Computed properties of AuAsTe (Pca21)

The starting structure is a calculated one from the Alexandria database (agm002330160).

Method
The geometry is from HSE06+D3 (VASP, 450 eV cutoff) under symmetry constraints. Single-point runs followed with v2-sregTM (VASP). Values from r2SCAN+D3(BJ) (our DFT code) and r2SCAN+rVV10 (our DFT code) follow a separate relaxation.

Computing times, on virtual CPUs of a shared AMD EPYC server
Method | k-points | One run
HSE06+D3 (VASP) | 3×2×3 | not given
r2SCAN+D3(BJ) (our DFT code) | 5×4×5 | 2.4 min on 1 CPU
r2SCAN+rVV10 (our DFT code) | 5×4×5 | 76 s on 1 CPU
v2-sregTM (VASP) | 5×4×5 | not given
HISS (our DFT code) | 3×2×3 | 95 s on 2 CPUs
One run is the wall time to compute the 12-atom cell from scratch, at fixed geometry with those k-points, plus any analysis of its bands, orbitals and charges, which differs between methods. Semilocal runs correct the energies, forces and stresses of HSE06+D3 (VASP) and HISS (our DFT code) for a coarse k-mesh, and a single run's time leaves them out.

Spin-orbit coupling is left out of the properties listed below, though the crystal holds Te. HSE06+D3 (VASP): In tests on layered crystals, this functional mostly had a layer's own lattice within 1%, but put the layers 2 to 3% too far apart. v2-sregTM is a simplified and regularised form of Tao and Mo's meta-GGA. v2-sregTM typically makes a semiconductor's gap 0.9 eV too narrow. The HSE06+D3 k-mesh is coarse, which can put its gap about 0.05 eV off.

Structure
The crystal is orthorhombic (Pca21). Its primitive cell in POSCAR format:
AuAsTe
1.0
6.0205 0 0
0 8.3009 0
0 0 6.1654
As Te Au
4 4 4
Direct
0.1158 0.8726 0.6276
0.8842 0.1274 0.1276
0.3842 0.8726 0.1276
0.6158 0.1274 0.6276
0.1036 0.3307 0.8923
0.8964 0.6693 0.3923
0.3964 0.3307 0.3923
0.6036 0.6693 0.8923
0.0085 0.7826 0.0025
0.9915 0.2174 0.5025
0.4915 0.7826 0.5025
0.5085 0.2174 0.0025

Stability
At 0 K, rVV10 in our DFT code finds no imaginary vibration at the zone centre.

Properties
Property | Method and value
Band gap (eV) | HSE06+D3 gives 0.67, r2SCAN+D3(BJ) gives 0.40, r2SCAN+rVV10 gives 0.37, v2-sregTM gives 0.40
Formation energy (eV/atom) | r2SCAN+D3(BJ) gives −0.033, r2SCAN+rVV10 gives −0.028
Volume per atom (Å³) | HSE06+D3 gives 25.68, r2SCAN+D3(BJ) gives 25.72, r2SCAN+rVV10 gives 25.73

In HSE06+D3 the gap is indirect.